Relaxed structures: GaAlN2

Films of GaAlN2 with (11-20) faces were cut to different thicknesses. Each has the bulk's composition, and bare surfaces. Indices refer to the conventional cell of the ordered crystal (R3m). On the cubic axes of the simpler crystal in which Al and Ga aren't told apart, (11-20) is of the type {110}. The in-plane lattice was held at the bulk's, and all atoms relaxed.

The (11-20) surface of GaAlN2 (R3m), 4.7 Å film, relaxed in PBE (VASP):
12
Lattice="5.4809 -0.0001 0 -1.8268 5.1674 0 0 0 16.1643" pbc="T T F"
N -0.82 4.497 6.428
N 2.772 1.873 6.524
Ga 4.439 2.672 6.64
Al 2.629 0.081 6.688
N 0.105 1.905 8.082
Al 1.876 2.55 8.082
N 1.852 4.459 8.082
Ga -1.776 5.135 8.082
Al 2.629 0.081 9.476
Ga 4.439 2.672 9.524
N 2.772 1.873 9.64
N -0.82 4.497 9.736

The (11-20) surface of GaAlN2 (R3m), 6.3 Å film, relaxed in PBE (VASP):
16
Lattice="5.4809 -0.0001 0 -1.8268 5.1674 0 0 0 17.7464" pbc="T T F"
N -0.83 4.502 6.43
N 2.777 1.874 6.555
Al 2.609 0.09 6.74
Ga 4.436 2.681 6.692
Al 1.859 2.568 8.028
Ga -1.805 5.146 7.997
N 0.087 1.92 8.072
N 1.83 4.472 8.076
N 2.743 1.888 9.67
Ga -0.892 2.563 9.75
N -0.827 4.503 9.674
Al 0.945 5.152 9.719
Al 1.696 2.673 11.007
Ga 5.35 0.098 11.054
N 1.863 4.457 11.192
N 0.084 1.919 11.316

The (11-20) surface of GaAlN2 (R3m), 7.9 Å film, relaxed in PBE (VASP):
20
Lattice="5.4809 -0.0001 0 -1.8268 5.1674 0 0 0 19.3286" pbc="T T F"
N -0.836 4.51 6.426
N 2.765 1.879 6.555
Al 2.603 0.094 6.732
Ga 4.422 2.69 6.669
Ga -1.8 5.147 8.02
N 0.081 1.923 8.054
Al 1.857 2.566 8.052
N 1.827 4.475 8.082
N 2.716 1.908 9.664
Ga -0.893 2.56 9.664
N -0.852 4.521 9.664
Al 0.943 5.156 9.664
N 1.827 4.475 11.247
N 0.081 1.923 11.274
Al 1.857 2.566 11.276
Ga -1.8 5.147 11.309
Al 2.603 0.094 12.596
Ga 4.422 2.69 12.66
N 2.765 1.879 12.773
N -0.836 4.51 12.903

The (11-20) surface of GaAlN2 (R3m), 9.5 Å film, relaxed in PBE (VASP):
24
Lattice="5.4809 -0.0001 0 -1.8268 5.1674 0 0 0 20.9107" pbc="T T F"
N -0.841 4.514 6.422
N 2.763 1.882 6.563
Al 2.597 0.097 6.737
Ga 4.42 2.694 6.673
Ga -1.812 5.153 8.005
N 0.077 1.927 8.055
Al 1.852 2.571 8.053
N 1.82 4.479 8.084
N -0.853 4.521 9.647
N 2.719 1.907 9.671
Ga -0.892 2.562 9.68
Al 0.939 5.156 9.683
Al 1.853 2.572 11.228
N 1.806 4.491 11.24
Ga -1.805 5.146 11.231
N 0.061 1.937 11.264
N 2.733 1.895 12.826
Ga -0.898 2.569 12.905
N -0.836 4.511 12.856
Al 0.938 5.155 12.858
Ga 5.333 0.11 14.238
Al 1.684 2.681 14.174
N 1.849 4.466 14.348
N 0.072 1.93 14.488
